Relaxed structures: Au4Cu

In Au4Cu, every Cu atom was replaced by Ni or Zn. Each began in the structure of Au4Cu, and the atoms and the lattice relaxed within its symmetry.

Au4Cu (I4/mmm), relaxed in PBEsol (VASP):
{"group": "I4/mmm", "cell": {"a": 2.891, "c": 18.99}, "sites": [["Au", "4e", 0, 0, 0.1966], ["Au", "4e", 0, 0, 0.4111], ["Cu", "2a", 0, 0, 0]]}

Au4Ni (I4/mmm), relaxed in r2SCAN (VASP):
{"group": "I4/mmm", "cell": {"a": 2.938, "c": 18.675}, "sites": [["Au", "4e", 0, 0, 0.1956], ["Au", "4e", 0, 0, 0.4135], ["Ni", "2a", 0, 0, 0]]}

Au4Zn (I4/mmm), relaxed in PBEsol (VASP):
{"group": "I4/mmm", "cell": {"a": 2.956, "c": 18.655}, "sites": [["Au", "4e", 0, 0, 0.1977], ["Au", "4e", 0, 0, 0.4094], ["Zn", "2a", 0, 0, 0]]}
